Monoclinic RhCoNi2Pt2 from first principles

This crystal was built from RhCo3Ag2 (Cm; itself made from Co by substitution) by replacing 66.7% of the Co by Ni in an ordered pattern, then replacing Ag by Pt.

How was it computed?
The DFT code relaxed the cell in PBEsol, with the DFT code's soft PAW datasets, plane waves to 420 eV, Gaussian smearing of 0.1 eV. That geometry also served for the hybrid HSE06. A copy was also relaxed with the machine-learned potential MACE-MPA-0 and r2SCAN.

Computing times, on virtual CPUs of a shared AMD EPYC server
Method | k-points | One run
PBEsol | 13×7×6 | 2 min on 2 CPUs
r2SCAN | 13×7×6 | 2.2 min on 2 CPUs
HSE06 | 11×6×5 | 4.2 min on 8 CPUs
HISS | 11×6×5 | 3.6 min on 8 CPUs
MACE-MPA-0 | n/a | under 1 s on 1 CPU
PBEsol+DMFT (w2dynamics) | 14×14×6 | not given
One run is the wall time to compute the 6-atom cell from scratch, at fixed geometry with those k-points, plus any analysis of its bands, orbitals and charges, which differs between methods. DMFT's k-points and times are for primitive cells, which can have fewer atoms, and one run covers its bands and all the iterations of its loop.

HSE06 tends to make a metal's bands too wide and its moments too large, so a GGA is often nearer to measurement. The density of states is a broadened average over interpolated bands, and can be 20% or more from the value at the Fermi level itself. The spins were started parallel, and another order may lie lower.

What does the calculation predict?
Property | PBEsol | HSE06 | MACE-MPA-0 | r2SCAN
Formation energy (eV/atom) | 0.020 | n/a | 0.004 | −0.026
Spin moment per atom (μB) | 0.81 | 0.97 | n/a | 0.94
Volume per atom (Å³) | 12.72 | n/a | 13.36 | 12.99
Bulk modulus (GPa) | n/a | n/a | 219 | n/a
Density of states at E_F (states/eV per atom) | 1.36 | 0.44 | n/a | 0.99

It has no band gap in PBEsol, and the states at the Fermi level are mainly Ni d and Pt d. It has none in HSE06 or HISS either. Dynamical mean-field theory (PBEsol+DMFT in w2dynamics; U = 7.3 eV and J = 0.88 eV on Co d; U = 8.5 eV and J = 0.93 eV on Ni d; U = 4.5 eV and J = 0.67 eV on Rh d) describes the paramagnet at 600 K. Such results depend on U and J. The paramagnet is a metal whose quasiparticles are damped, so its mass enhancement is rough. It has a mass enhancement of 2.3 and unscreened d moments of up to 1.4 μB.

What is known of its stability?
At 0 K, MACE-MPA-0 finds no imaginary vibration in a supercell of 48 atoms.

Where are the atoms?
Monoclinic, Cm (No. 8), with a = 9.865 Å, b = 2.662 Å, c = 6.023 Å, β = 105.1°
Ni 2a (0.862, 0, 0.483), 2a (0.813, 0, 0.854)
Co 2a (0.518, 0, 0.794)
Rh 2a (0.144, 0, 0.549)
Pt 2a (0.470, 0, 0.198), 2a (0.193, 0, 0.121)